Relaxed structures: WMoS3Se

Sheets with different numbers of (001) layers were taken from layered WMoS3Se, stacked as in the bulk. Indices refer to the conventional cell of the ordered crystal (Pmn21). Each sheet stands free in vacuum, and its atoms and in-plane lattice relaxed.

WMoS3Se (Pmn21), relaxed in HSE06+D3 (VASP):
{"group": "Pmn2_1", "cell": {"a": 3.172, "b": 5.488, "c": 12.704}, "sites": [["Mo", "2a", 0, 0.0805, 0.7521], ["S", "2a", 0, 0.0819, 0.3743], ["S", "2a", 0, 0.0828, 0.131], ["S", "2a", 0, 0.4169, 0.872], ["Se", "2a", 0, 0.4168, 0.6182], ["W", "2a", 0, 0.4122, 0.2524]]}

WMoS3Se (Pmn21), relaxed in rVV10 (our DFT code):
{"group": "Pmn2_1", "cell": {"a": 3.251, "b": 5.623, "c": 12.66}, "sites": [["Mo", "2a", 0, 0.0802, 0.7522], ["S", "2a", 0, 0.0817, 0.3773], ["S", "2a", 0, 0.0831, 0.1284], ["S", "2a", 0, 0.4173, 0.8744], ["Se", "2a", 0, 0.4174, 0.6151], ["W", "2a", 0, 0.4114, 0.2527]]}

WMoS3Se (Pmn21), relaxed in r2SCAN+D3(BJ) (our DFT code):
{"group": "Pmn2_1", "cell": {"a": 3.202, "b": 5.54, "c": 12.576}, "sites": [["Mo", "2a", 0, 0.0804, 0.7521], ["S", "2a", 0, 0.0819, 0.3761], ["S", "2a", 0, 0.0831, 0.1292], ["S", "2a", 0, 0.4174, 0.8734], ["Se", "2a", 0, 0.4176, 0.6168], ["W", "2a", 0, 0.4116, 0.2525]]}

A sheet of WMoS3Se (Pmn21), 1 layer, relaxed in HSE06+D3 (VASP):
6
Lattice="3.1746 0 0 0 5.4928 0 0 0 16.3191" pbc="T T F"
Se 1.587 2.29 6.53
S 0 5.04 6.697
Mo 1.587 0.445 8.235
W 0 3.229 8.236
S 1.587 2.294 9.76
S 0 5.041 9.788

A sheet of WMoS3Se (Pmn21), 1 layer, relaxed in rVV10 (our DFT code):
6
Lattice="3.249 0 0 0 5.6191 0 0 0 16.3191" pbc="T T F"
Se 1.624 2.345 6.497
S 0 5.154 6.672
Mo 1.624 0.453 8.236
W 0 3.306 8.239
S 1.624 2.349 9.784
S 0 5.156 9.819

A sheet of WMoS3Se (Pmn21), 1 layer, relaxed in r2SCAN+D3(BJ) (our DFT code):
6
Lattice="3.2062 0 0 0 5.5458 0 0 0 16.3191" pbc="T T F"
Se 1.603 2.315 6.529
S 0 5.086 6.693
Mo 1.603 0.448 8.235
W 0 3.262 8.237
S 1.603 2.319 9.76
S 0 5.088 9.794

A sheet of WMoS3Se (Pmn21), 2 layers, relaxed in HSE06+D3 (VASP):
12
Lattice="3.1729 0 0 0 5.4902 0 0 0 22.6492" pbc="T T F"
Se 1.586 2.288 6.506
S 0 5.035 6.671
Mo 1.586 0.442 8.208
W 0 3.227 8.212
S 1.586 2.289 9.733
S 0 5.039 9.762
Se 0 3.202 12.889
S 1.586 0.455 13.052
W 1.586 2.264 14.592
Mo 0 5.048 14.59
S 1.586 0.452 16.143
S 0 3.199 16.116

A sheet of WMoS3Se (Pmn21), 2 layers, relaxed in rVV10 (our DFT code):
12
Lattice="3.2499 0 0 0 5.6209 0 0 0 22.6492" pbc="T T F"
Se 1.625 2.348 6.488
S 0 5.156 6.662
Mo 1.625 0.453 8.225
W 0 3.309 8.231
S 1.625 2.348 9.774
S 0 5.162 9.811
Se 0 3.273 12.839
S 1.625 0.465 13.007
W 1.625 2.312 14.58
Mo 0 5.168 14.575
S 0 3.271 16.123
S 1.625 0.461 16.157

A sheet of WMoS3Se (Pmn21), 2 layers, relaxed in r2SCAN+D3(BJ) (our DFT code):
12
Lattice="3.2046 0 0 0 5.5434 0 0 0 22.6492" pbc="T T F"
Se 1.602 2.315 6.541
S 0 5.084 6.703
Mo 1.602 0.447 8.244
W 0 3.262 8.249
S 1.602 2.316 9.77
S 0 5.089 9.805
Se 0 3.228 12.851
S 1.602 0.46 13.008
W 1.602 2.282 14.556
Mo 0 5.096 14.552
S 1.602 0.456 16.112
S 0 3.226 16.08

A sheet of WMoS3Se (Pmn21), 3 layers, relaxed in HSE06+D3 (VASP):
18
Lattice="3.1724 0 0 0 5.4897 0 0 0 28.9793" pbc="T T F"
Se 1.586 2.287 6.479
S 0 5.035 6.645
Mo 1.586 0.442 8.182
W 0 3.226 8.186
S 1.586 2.289 9.707
S 0 5.039 9.736
Se 0 3.204 12.865
S 1.586 0.458 13.026
W 1.586 2.265 14.569
Mo 0 5.05 14.564
S 1.586 0.452 16.117
S 0 3.204 16.089
Se 1.586 2.287 19.244
S 0 5.035 19.407
Mo 1.586 0.442 20.946
W 0 3.226 20.948
S 1.586 2.29 22.472
S 0 5.037 22.499

A sheet of WMoS3Se (Pmn21), 3 layers, relaxed in rVV10 (our DFT code):
18
Lattice="3.2503 0 0 0 5.6216 0 0 0 28.9793" pbc="T T F"
Se 1.625 2.346 6.485
S 0 5.155 6.659
Mo 1.625 0.452 8.222
W 0 3.308 8.228
S 1.625 2.346 9.77
S 0 5.161 9.807
Se 0 3.275 12.831
S 1.625 0.468 12.997
W 1.625 2.313 14.572
Mo 0 5.171 14.564
S 1.625 0.46 16.149
S 0 3.277 16.113
Se 1.625 2.346 19.173
S 0 5.155 19.341
Mo 1.625 0.452 20.908
W 0 3.308 20.914
S 1.625 2.348 22.457
S 0 5.159 22.49

A sheet of WMoS3Se (Pmn21), 3 layers, relaxed in r2SCAN+D3(BJ) (our DFT code):
18
Lattice="3.2036 0 0 0 5.5418 0 0 0 28.9793" pbc="T T F"
Se 1.602 2.314 6.557
S 0 5.082 6.72
Mo 1.602 0.447 8.261
W 0 3.26 8.266
S 1.602 2.315 9.787
S 0 5.087 9.823
Se 0 3.227 12.864
S 1.602 0.461 13.019
W 1.602 2.281 14.569
Mo 0 5.096 14.562
S 1.602 0.454 16.123
S 0 3.228 16.089
Se 1.602 2.314 19.164
S 0 5.082 19.321
Mo 1.602 0.446 20.866
W 0 3.26 20.87
S 1.602 2.316 22.393
S 0 5.085 22.426
